Relaxed structures: WMoSe2Te2

Biaxial strain was applied to WMoSe2Te2 in the (0001) plane. Positive strain is tensile. Indices refer to the conventional cell of the ordered crystal (P-6m2). The atoms and the rest of the lattice relaxed, so that the only stress is the imposed one.

WMoSe2Te2 (P-6m2), -0.5% biaxial strain in the (0001) plane, relaxed in rev-vdW-DF2 (VASP):
{"group": "P-6m2", "cell": {"a": 3.395, "c": 13.646}, "sites": [["Mo", "1b", 0, 0, 0.5], ["Se", "2g", 0, 0, 0.1213], ["Te", "2i", "2/3", "1/3", 0.363], ["W", "1e", "2/3", "1/3", 0]]}

WMoSe2Te2 (P-6m2), +0.5% biaxial strain in the (0001) plane, relaxed in rev-vdW-DF2 (VASP):
{"group": "P-6m2", "cell": {"a": 3.429, "c": 13.58}, "sites": [["Mo", "1b", 0, 0, 0.5], ["Se", "2g", 0, 0, 0.121], ["Te", "2i", "2/3", "1/3", 0.3633], ["W", "1e", "2/3", "1/3", 0]]}

WMoSe2Te2 (P-6m2), +1% biaxial strain in the (0001) plane, relaxed in rev-vdW-DF2 (VASP):
{"group": "P-6m2", "cell": {"a": 3.446, "c": 13.548}, "sites": [["Mo", "1b", 0, 0, 0.5], ["Se", "2g", 0, 0, 0.1209], ["Te", "2i", "2/3", "1/3", 0.3635], ["W", "1e", "2/3", "1/3", 0]]}

WMoSe2Te2 (P-6m2), +1% biaxial strain in the (0001) plane, other dimensions held, relaxed in rev-vdW-DF2 (VASP):
{"group": "P-6m2", "cell": {"a": 3.446, "c": 13.617}, "sites": [["Mo", "1b", 0, 0, 0.5], ["Se", "2g", 0, 0, 0.1203], ["Te", "2i", "2/3", "1/3", 0.3642], ["W", "1e", "2/3", "1/3", 0]]}
